Relaxed structures: HfZr2C2N

In HfZr2C2N, every Hf atom was replaced by Mo or Ta. Each began in the structure of HfZr2C2N, and the atoms and the lattice relaxed within its symmetry.

TaZr2C2N (P3m1), held on the lattice of HfZr2C2N, relaxed in PBEsol (VASP):
{"group": "P3m1", "cell": {"a": 3.264, "c": 7.996}, "sites": [["C", "1a", 0, 0, 0.5159], ["C", "1c", "2/3", "1/3", 0.161], ["N", "1b", "1/3", "2/3", 0.8229], ["Ta", "1c", "2/3", "1/3", 0.6612], ["Zr", "1a", 0, 0, 0.0003], ["Zr", "1b", "1/3", "2/3", 0.3387]]}
